Relaxed structures: Ti2NbTaSi4

One point defect at a time was put into Ti2NbTaSi4: Ta vacancy; Si-on-Nb antisite. The perfect cell has 32 atoms. Its lattice was held, and the atoms relaxed.

A neutral Ta vacancy in Ti2NbTaSi4 (Pmmm), 32-atom cell, relaxed in PBE (VASP):
{"group": "Fmmm", "cell": {"a": 9.102, "b": 14.307, "c": 15.075}, "sites": [["Nb", "16o", 0.2438, 0.1231, 0.5], ["Si", "16j", 0.25, 0.25, 0.1271], ["Si", "16m", 0, 0.1182, 0.3732], ["Si", "16m", 0, 0.1281, 0.1248], ["Si", "16n", 0.2192, 0, 0.372], ["Ta", "4a", 0, 0, 0], ["Ta", "8h", 0, 0.2475, 0.5], ["Ti", "8c", 0, 0.25, 0.25], ["Ti", "8i", 0, 0, 0.241], ["Ti", "16k", 0.25, 0.1248, 0.25]]}

A neutral Si-on-Nb antisite in Ti2NbTaSi4 (Pmmm), 32-atom cell, relaxed in PBE (VASP):
{"group": "Fmmm", "cell": {"a": 9.102, "b": 14.307, "c": 15.075}, "sites": [["Nb", "4a", 0, 0, 0], ["Nb", "8h", 0, 0.2391, 0], ["Si", "4b", 0, 0, 0.5], ["Si", "16j", 0.25, 0.25, 0.1252], ["Si", "16m", 0, 0.1235, 0.1308], ["Si", "16m", 0, 0.1246, 0.3771], ["Si", "16n", 0.2167, 0, 0.1304], ["Ta", "16o", 0.2321, 0.1217, 0.5], ["Ti", "8c", 0, 0.25, 0.25], ["Ti", "8i", 0, 0, 0.2526], ["Ti", "16k", 0.25, 0.1252, 0.25]]}
